Relaxed structures: InGaAlAs3

In InGaAlAs3, every As atom was replaced by N, P or Sb. Each began in the structure of InGaAlAs3, and the atoms and the lattice relaxed within its symmetry.

InGaAlP3 (Imm2), held on the lattice of InGaAlAs3, relaxed in PBEsol (VASP):
{"group": "Imm2", "cell": {"a": 4.105, "b": 4.111, "c": 17.44}, "sites": [["Al", "2a", 0, 0, 0.3295], ["Ga", "2a", 0, 0, 0.6707], ["In", "2a", 0, 0, 0.0001], ["P", "2b", 0, 0.5, 0.0919], ["P", "2b", 0, 0.5, 0.4076], ["P", "2b", 0, 0.5, 0.7503]]}
